Relaxed structures: CaGeO3

In CaGeO3, one Ge atom in 6 (site 2 of 3) was replaced by Si, Sn or Bi. All runs used one cell of 30 atoms, in which the atoms and the lattice relaxed.

CaGeO3 (P-1), relaxed in HSE06:
{"group": "P-1", "cell": {"a": 7.319, "b": 7.559, "c": 8.166, "alpha": 103.49, "beta": 95.0, "gamma": 90.11}, "sites": [["Ca", "2i", 0.0308, 0.2526, 0.0104], ["Ca", "2i", 0.258, 0.9271, 0.706], ["Ca", "2i", 0.2604, 0.4267, 0.7094], ["Ge", "2i", 0.2236, 0.5548, 0.3221], ["Ge", "2i", 0.225, 0.107, 0.3186], ["Ge", "2i", 0.4458, 0.7744, 0.0971], ["O", "2i", 0.027, 0.5737, 0.1934], ["O", "2i", 0.0275, 0.0247, 0.1896], ["O", "2i", 0.2286, 0.6361, 0.5368], ["O", "2i", 0.2298, 0.1283, 0.5312], ["O", "2i", 0.2576, 0.3191, 0.2695], ["O", "2i", 0.2888, 0.7269, 0.9223], ["O", "2i", 0.3183, 0.2278, 0.9019], ["O", "2i", 0.4184, 0.6287, 0.2385], ["O", "2i", 0.4198, 0.9959, 0.2292]]}

CaGeO3 (P-1), relaxed in r2SCAN+D3(BJ)-ATM:
{"group": "P-1", "cell": {"a": 7.281, "b": 7.522, "c": 8.107, "alpha": 103.49, "beta": 94.55, "gamma": 90.12}, "sites": [["Ca", "2i", 0.0301, 0.2542, 0.0132], ["Ca", "2i", 0.2588, 0.9268, 0.7088], ["Ca", "2i", 0.2616, 0.4255, 0.7078], ["Ge", "2i", 0.2215, 0.5565, 0.3228], ["Ge", "2i", 0.2253, 0.1058, 0.3184], ["Ge", "2i", 0.4471, 0.7733, 0.0935], ["O", "2i", 0.0257, 0.5735, 0.1917], ["O", "2i", 0.0281, 0.0236, 0.1878], ["O", "2i", 0.2231, 0.6381, 0.5389], ["O", "2i", 0.2308, 0.1254, 0.5325], ["O", "2i", 0.2604, 0.3203, 0.2723], ["O", "2i", 0.2894, 0.7246, 0.9184], ["O", "2i", 0.3157, 0.2302, 0.9052], ["O", "2i", 0.4188, 0.6305, 0.2395], ["O", "2i", 0.4216, 0.9974, 0.2244]]}

CaGeO3 (P-1), relaxed in r2SCAN0:
{"group": "P-1", "cell": {"a": 7.271, "b": 7.508, "c": 8.094, "alpha": 103.48, "beta": 94.7, "gamma": 90.11}, "sites": [["Ca", "2i", 0.0298, 0.2535, 0.0119], ["Ca", "2i", 0.2584, 0.9268, 0.708], ["Ca", "2i", 0.2611, 0.4262, 0.7084], ["Ge", "2i", 0.2233, 0.5554, 0.3217], ["Ge", "2i", 0.2262, 0.1063, 0.3182], ["Ge", "2i", 0.4471, 0.7739, 0.0948], ["O", "2i", 0.0272, 0.5732, 0.1928], ["O", "2i", 0.0293, 0.0244, 0.1893], ["O", "2i", 0.2265, 0.6374, 0.5366], ["O", "2i", 0.2321, 0.1262, 0.5312], ["O", "2i", 0.2588, 0.3201, 0.273], ["O", "2i", 0.2904, 0.726, 0.9201], ["O", "2i", 0.3172, 0.2293, 0.9048], ["O", "2i", 0.4175, 0.6293, 0.237], ["O", "2i", 0.4199, 0.9956, 0.2257]]}

Si substituting for Ge (site 2 of 3) in CaGeO3 (P-1), 1 in 6, relaxed in HSE06:
30
Lattice="7.2836 0.0161 -0.0432 0.0022 7.5219 -0.0057 -0.6758 -1.8889 7.8781" pbc="T T T"
Ca 0.222 1.865 0.091
O 5.122 1.891 0.594
Ge 3.163 5.681 0.759
O 4.893 5.695 0.763
O 0.079 3.908 1.5
O 0.161 -0.157 1.557
O 2.901 4.247 1.816
O 2.816 7.06 1.848
O 1.697 1.827 2.166
Ca 5.198 3.773 2.247
Ca 5.23 0.009 2.301
Si 1.436 0.233 2.482
Ge 1.434 3.533 2.511
O 5.295 1.888 3.62
O 5.308 5.667 3.65
O 1.31 -0.019 4.051
O 1.318 3.774 4.201
Ge 5.192 2.083 5.318
Ge 5.18 5.44 5.331
Ca 1.409 1.857 5.534
Ca 1.39 5.679 5.482
O 4.915 3.757 5.752
O 3.688 -1.404 6.023
O 3.711 1.372 5.988
O 6.549 1.689 6.316
O 6.535 5.829 6.341
O 1.691 0.013 7.085
Ge 3.417 -0.004 7.095
O 1.475 3.762 7.249
Ca 6.414 3.788 7.771

Si substituting for Ge (site 2 of 3) in CaGeO3 (P-1), 1 in 6, relaxed in PBEsol:
30
Lattice="7.2598 0.0138 -0.0321 -0.0002 7.5021 -0.0056 -0.6612 -1.8837 7.8403" pbc="T T T"
Ca 0.221 1.861 0.111
O 5.118 1.884 0.624
Ge 3.158 5.666 0.738
O 4.898 5.676 0.76
O 0.154 -0.176 1.539
O 0.065 3.915 1.475
O 2.912 4.224 1.81
O 2.829 7.048 1.846
O 1.687 1.825 2.143
Ca 5.184 3.765 2.24
Ca 5.218 0.003 2.285
Si 1.43 0.225 2.474
Ge 1.418 3.538 2.505
O 5.305 1.879 3.586
O 5.308 5.652 3.619
O 1.298 -0.02 4.053
O 1.299 3.77 4.207
Ge 5.197 2.067 5.296
Ge 5.178 5.431 5.311
Ca 1.412 1.848 5.512
Ca 1.388 5.671 5.469
O 4.902 3.743 5.76
O 3.663 -1.419 6.004
O 3.689 1.374 5.959
O 6.551 1.668 6.314
O 6.532 5.827 6.339
O 1.676 0.014 7.062
Ge 3.412 -0.006 7.085
O 1.471 3.753 7.186
Ca 6.403 3.777 7.729

Si substituting for Ge (site 2 of 3) in CaGeO3 (P-1), 1 in 6, relaxed in r2SCAN+D3(BJ)-ATM:
30
Lattice="7.2468 0.0152 -0.0211 0.0013 7.4879 -0.0057 -0.6486 -1.8804 7.8273" pbc="T T T"
Ca 0.213 1.858 0.114
O 5.094 1.886 0.633
Ge 3.16 5.654 0.735
O 4.89 5.662 0.747
O 0.17 -0.168 1.542
O 0.079 3.901 1.48
O 2.902 4.223 1.8
O 2.822 7.029 1.832
O 1.703 1.819 2.17
Ca 5.207 0.01 2.284
Ca 5.176 3.758 2.255
Si 1.441 0.223 2.472
Ge 1.428 3.527 2.499
O 5.303 1.868 3.602
O 5.293 5.655 3.631
O 1.315 -0.034 4.04
O 1.305 3.767 4.189
Ge 5.189 2.064 5.3
Ge 5.169 5.425 5.313
Ca 1.421 1.847 5.497
Ca 1.4 5.651 5.47
O 4.887 3.738 5.72
O 3.673 -1.405 6.017
O 3.7 1.366 5.967
O 6.537 1.677 6.312
O 6.517 5.811 6.334
O 1.685 0.018 7.071
Ge 3.41 -0.002 7.087
O 1.496 3.744 7.174
Ca 6.408 3.768 7.723

Si substituting for Ge (site 2 of 3) in CaGeO3 (P-1), 1 in 6, relaxed in r2SCAN0:
30
Lattice="7.2372 0.0149 -0.0277 0.001 7.4758 -0.0047 -0.6549 -1.8763 7.8166" pbc="T T T"
Ca 0.214 1.855 0.102
O 5.08 1.882 0.613
Ge 3.152 5.644 0.744
O 4.868 5.654 0.747
O 0.173 -0.159 1.545
O 0.085 3.887 1.487
O 2.884 4.224 1.796
O 2.807 7.012 1.822
O 1.695 1.817 2.169
Ca 5.167 3.749 2.244
Ca 5.199 0.012 2.281
Si 1.442 0.227 2.465
Ge 1.431 3.514 2.489
O 5.278 1.868 3.606
O 5.269 5.642 3.633
O 1.322 -0.027 4.026
O 1.312 3.757 4.169
Ge 5.168 2.067 5.293
Ge 5.15 5.411 5.304
Ca 1.413 1.849 5.495
Ca 1.394 5.64 5.459
O 4.886 3.734 5.698
O 3.677 -1.395 6.003
O 3.701 1.36 5.963
O 6.514 1.68 6.288
O 6.494 5.797 6.308
O 1.689 0.017 7.053
Ge 3.401 -0.003 7.063
O 1.493 3.739 7.18
Ca 6.392 3.763 7.715

Sn substituting for Ge (site 2 of 3) in CaGeO3 (P-1), 1 in 6, relaxed in HSE06:
30
Lattice="7.3846 -0.0273 -0.0201 -0.0429 7.5934 -0.004 -0.6484 -1.901 7.9764" pbc="T T T"
Ca 0.193 1.913 0.059
O 5.201 1.954 0.593
O 4.952 5.533 0.715
Ge 3.233 5.626 0.723
O -0.055 -0.179 1.387
O 0.037 4.097 1.592
O 3.017 7.137 1.642
O 2.885 4.383 1.966
O 1.624 1.997 2.105
Ca 5.26 -0.018 2.285
Ca 5.246 3.797 2.32
Sn 1.428 0.124 2.566
Ge 1.384 3.654 2.591
O 5.394 1.839 3.668
O 5.325 5.759 3.727
O 1.303 3.807 4.302
O 1.39 -0.093 4.436
Ge 5.284 2.065 5.368
Ge 5.254 5.478 5.41
Ca 1.462 1.886 5.703
O 4.991 3.761 5.743
Ca 1.44 5.631 5.732
O 3.804 1.344 6.042
O 3.819 -1.465 6.187
O 6.634 1.688 6.396
O 6.621 5.827 6.423
O 1.789 0.011 7.234
Ge 3.517 -0.01 7.193
O 1.518 3.691 7.346
Ca 6.449 3.739 7.833

Sn substituting for Ge (site 2 of 3) in CaGeO3 (P-1), 1 in 6, relaxed in PBEsol:
30
Lattice="7.3539 -0.0258 0.0033 -0.0414 7.5564 -0.0048 -0.6208 -1.8926 7.9371" pbc="T T T"
Ca 0.194 1.914 0.08
O 5.185 1.957 0.641
O 4.955 5.494 0.723
Ge 3.226 5.598 0.707
O -0.062 -0.18 1.352
O 0.021 4.078 1.565
O 3.028 7.152 1.583
O 2.884 4.393 2.009
O 1.641 1.988 2.083
Ca 5.241 -0.012 2.273
Ca 5.223 3.787 2.331
Sn 1.422 0.105 2.555
Ge 1.362 3.644 2.596
O 5.421 1.826 3.638
O 5.323 5.747 3.707
O 1.264 3.785 4.318
O 1.411 -0.111 4.438
Ge 5.303 2.041 5.349
Ge 5.264 5.464 5.401
Ca 1.48 1.865 5.674
O 4.99 3.739 5.749
Ca 1.458 5.596 5.727
O 3.795 1.333 6.01
O 3.802 -1.488 6.198
O 6.647 1.663 6.402
O 6.63 5.812 6.433
O 1.777 0.021 7.209
Ge 3.517 -0.009 7.196
O 1.522 3.653 7.291
Ca 6.451 3.715 7.794

Sn substituting for Ge (site 2 of 3) in CaGeO3 (P-1), 1 in 6, relaxed in r2SCAN:
30
Lattice="7.3618 -0.0234 0.0123 -0.0389 7.5692 -0.0027 -0.6123 -1.8937 7.9468" pbc="T T T"
Ca 0.195 1.921 0.081
O 5.179 1.964 0.642
O 4.955 5.501 0.718
Ge 3.235 5.604 0.713
O -0.051 -0.177 1.362
O 0.038 4.071 1.572
O 3.021 7.143 1.589
O 2.881 4.397 1.996
O 1.654 1.988 2.132
Ca 5.24 -0.003 2.278
Ca 5.23 3.794 2.352
Sn 1.429 0.103 2.561
Ge 1.376 3.648 2.598
O 5.43 1.826 3.666
O 5.322 5.772 3.734
O 1.275 3.807 4.31
O 1.43 -0.115 4.438
Ge 5.308 2.054 5.368
Ge 5.269 5.476 5.419
Ca 1.494 1.875 5.674
O 4.994 3.752 5.724
Ca 1.474 5.605 5.744
O 3.821 1.335 6.034
O 3.826 -1.474 6.222
O 6.651 1.683 6.409
O 6.633 5.819 6.441
O 1.798 0.029 7.235
Ge 3.529 -0.002 7.209
O 1.548 3.659 7.31
Ca 6.473 3.726 7.814

Sn substituting for Ge (site 2 of 3) in CaGeO3 (P-1), 1 in 6, relaxed in r2SCAN+D3(BJ)-ATM:
30
Lattice="7.3373 -0.0225 0.0266 -0.038 7.5452 -0.0022 -0.5951 -1.8871 7.9181" pbc="T T T"
Ca 0.192 1.921 0.09
O 5.157 1.964 0.66
O 4.948 5.472 0.716
Ge 3.231 5.586 0.707
O -0.042 -0.176 1.352
O 0.037 4.049 1.562
O 3.022 7.138 1.558
O 2.868 4.407 2.013
O 1.676 1.985 2.146
Ca 5.227 0.002 2.271
Ca 5.21 3.785 2.364
Sn 1.435 0.098 2.552
Ge 1.369 3.64 2.599
O 5.438 1.815 3.656
O 5.31 5.768 3.73
O 1.252 3.8 4.308
O 1.445 -0.126 4.426
Ge 5.307 2.043 5.355
Ge 5.261 5.464 5.412
Ca 1.504 1.865 5.649
O 4.98 3.739 5.698
Ca 1.482 5.584 5.736
O 3.821 1.323 6.015
O 3.819 -1.478 6.226
O 6.645 1.677 6.401
O 6.621 5.803 6.437
O 1.796 0.037 7.223
Ge 3.525 -0.001 7.202
O 1.559 3.638 7.28
Ca 6.472 3.711 7.793

Sn substituting for Ge (site 2 of 3) in CaGeO3 (P-1), 1 in 6, relaxed in r2SCAN0:
30
Lattice="7.3324 -0.025 0.0078 -0.0405 7.54 -0.0007 -0.6144 -1.8842 7.9071" pbc="T T T"
Ca 0.189 1.911 0.076
O 5.151 1.949 0.627
O 4.93 5.482 0.706
Ge 3.225 5.583 0.712
O -0.038 -0.177 1.368
O 0.046 4.053 1.571
O 3.003 7.097 1.598
O 2.863 4.373 1.964
O 1.643 1.982 2.137
Ca 5.223 -0.004 2.264
Ca 5.21 3.776 2.336
Sn 1.433 0.11 2.547
Ge 1.379 3.633 2.579
O 5.392 1.817 3.657
O 5.288 5.747 3.72
O 1.28 3.799 4.276
O 1.424 -0.109 4.407
Ge 5.272 2.05 5.343
Ge 5.232 5.452 5.391
Ca 1.48 1.872 5.648
O 4.971 3.739 5.678
Ca 1.458 5.588 5.714
O 3.807 1.33 6.014
O 3.813 -1.456 6.183
O 6.61 1.683 6.369
O 6.589 5.794 6.399
O 1.792 0.026 7.204
Ge 3.508 -0.003 7.166
O 1.546 3.654 7.279
Ca 6.446 3.714 7.778

Bi substituting for Ge (site 2 of 3) in CaGeO3 (P-1), 1 in 6, spin-polarized, relaxed in HSE06:
30
Lattice="7.2153 -0.1896 -0.2922 -0.2109 7.5213 -0.0336 -0.8784 -1.8967 8.1391" pbc="T T T"
Ca 6.848 5.353 -0.307
Ca 0.15 1.869 0.022
O 5.108 1.887 0.178
O 4.699 5.129 0.618
Ge 3.074 5.701 0.612
O 3.494 -0.165 1.251
O 0.327 -0.036 1.426
O -0.136 3.728 1.579
Ca 4.872 3.323 2.043
O 2.242 5.093 2.115
O 2.234 2.302 2.235
Ca 5.658 -0.361 2.479
Ge 1.239 3.71 2.63
Bi 1.923 0.231 2.673
O 5.084 1.57 3.546
O 4.902 5.328 3.648
O 0.573 0.011 4.314
O 0.907 3.753 4.319
Ge 4.81 1.825 5.223
Ge 4.576 5.103 5.314
O 3.341 0.974 5.716
O 4.217 3.421 5.654
Ca 0.756 5.56 5.681
Ca 1.093 1.916 5.771
O 3.098 5.83 6.006
O 6.153 1.556 6.285
O 5.91 5.462 6.368
Ge 3.114 -0.216 7.055
O 1.397 -0.076 7.185
O 1.104 3.639 7.422

Bi substituting for Ge (site 2 of 3) in CaGeO3 (P-1), 1 in 6, spin-polarized, relaxed in PBEsol:
30
Lattice="7.1291 -0.2891 -0.2744 -0.3159 7.432 -0.0655 -0.8207 -1.8944 8.1521" pbc="T T T"
Ca 6.735 5.173 -0.277
Ca 0.102 1.864 0.006
O 5.027 1.94 0.107
Ge 3.001 5.663 0.596
O 4.627 5.062 0.71
O 3.552 -0.077 1.19
O 0.345 0.01 1.406
O -0.157 3.674 1.562
Ca 4.751 3.178 2.054
O 2.341 2.4 2.231
O 2.114 5.216 2.172
Ca 5.674 -0.526 2.555
Ge 1.211 3.717 2.64
Bi 1.958 0.263 2.667
O 5.063 1.432 3.495
O 4.767 5.093 3.709
O 0.581 -0.008 4.28
O 0.834 3.693 4.328
Ge 4.753 1.635 5.184
Ge 4.353 4.834 5.368
O 3.32 0.641 5.547
O 3.912 3.14 5.638
Ca 0.553 5.524 5.585
Ca 1.15 1.88 5.758
O 2.869 5.507 6.131
O 6.104 1.458 6.269
O 5.705 5.195 6.427
Ge 3.059 -0.343 7.064
O 1.34 -0.104 7.167
O 1.061 3.486 7.46

Bi substituting for Ge (site 2 of 3) in CaGeO3 (P-1), 1 in 6, spin-polarized, relaxed in r2SCAN:
30
Lattice="7.1758 -0.2304 -0.3066 -0.2538 7.4747 -0.0424 -0.879 -1.8894 8.1374" pbc="T T T"
Ca 6.782 5.275 -0.326
Ca 0.15 1.868 0.033
O 5.082 1.885 0.144
O 4.653 5.101 0.63
Ge 3.03 5.689 0.592
O 3.513 -0.121 1.214
O 0.35 -0.028 1.418
O -0.161 3.715 1.576
Ca 4.786 3.257 2.029
O 2.184 5.142 2.127
O 2.272 2.348 2.204
Ca 5.663 -0.431 2.477
Ge 1.219 3.715 2.625
Bi 1.947 0.244 2.682
O 5.052 1.506 3.507
O 4.822 5.221 3.654
O 0.553 0.004 4.296
O 0.877 3.721 4.313
Ge 4.772 1.739 5.188
Ge 4.459 4.992 5.317
O 3.312 0.84 5.633
O 4.095 3.304 5.647
Ca 0.644 5.533 5.645
Ca 1.099 1.897 5.761
O 2.977 5.685 6.038
O 6.115 1.5 6.258
O 5.792 5.369 6.375
Ge 3.074 -0.272 7.043
O 1.36 -0.084 7.175
O 1.051 3.599 7.412

Bi substituting for Ge (site 2 of 3) in CaGeO3 (P-1), 1 in 6, spin-polarized, relaxed in r2SCAN+D3(BJ)-ATM:
30
Lattice="7.1485 -0.2369 -0.3012 -0.2602 7.4425 -0.033 -0.8686 -1.8702 8.1058" pbc="T T T"
Ca 6.772 5.241 -0.299
Ca 0.14 1.862 0.033
O 5.061 1.889 0.155
O 4.644 5.083 0.629
Ge 3.025 5.675 0.584
O 3.512 -0.102 1.19
O 0.37 -0.022 1.412
O -0.153 3.691 1.574
Ca 4.763 3.247 2.039
O 2.176 5.138 2.121
O 2.295 2.351 2.231
Ca 5.655 -0.429 2.463
Ge 1.222 3.706 2.626
Bi 1.963 0.241 2.681
O 5.05 1.494 3.49
O 4.784 5.21 3.655
O 0.554 0.013 4.281
O 0.858 3.723 4.306
Ge 4.754 1.724 5.167
Ge 4.412 4.957 5.312
O 3.312 0.793 5.597
O 4.013 3.269 5.59
Ca 0.621 5.519 5.638
Ca 1.116 1.904 5.738
O 2.941 5.636 6.064
O 6.097 1.515 6.239
O 5.746 5.322 6.372
Ge 3.059 -0.278 7.036
O 1.349 -0.065 7.161
O 1.052 3.595 7.383

Bi substituting for Ge (site 2 of 3) in CaGeO3 (P-1), 1 in 6, spin-polarized, relaxed in r2SCAN0:
30
Lattice="7.2633 -0.0542 -0.3328 -0.0682 7.4766 0.0639 -0.9695 -1.7998 7.9785" pbc="T T T"
Ca 0.274 1.855 0.134
O 5.201 1.852 0.346
O 4.874 5.301 0.498
Ge 3.203 5.632 0.58
O 3.264 -0.227 1.201
O 0.231 -0.208 1.417
O -0.033 3.883 1.588
O 2.704 4.578 1.947
Ca 5.454 -0.029 2.141
Ca 5.073 3.659 2.096
O 1.82 2.012 2.217
Ge 1.341 3.647 2.59
Bi 1.765 0.029 2.698
O 5.024 1.791 3.472
O 4.961 5.651 3.557
O 1.089 3.883 4.264
O 0.459 0.09 4.358
Ge 4.842 2.023 5.153
Ge 4.742 5.389 5.221
O 4.481 3.689 5.53
Ca 1.069 1.986 5.682
Ca 0.921 5.624 5.748
O 3.382 1.266 5.783
O 3.274 6.047 5.98
O 6.192 1.696 6.169
O 6.073 5.753 6.258
Ge 3.146 -0.024 7.011
O 1.437 0.083 7.126
O 1.115 3.719 7.265
Ca 6.01 3.688 7.612
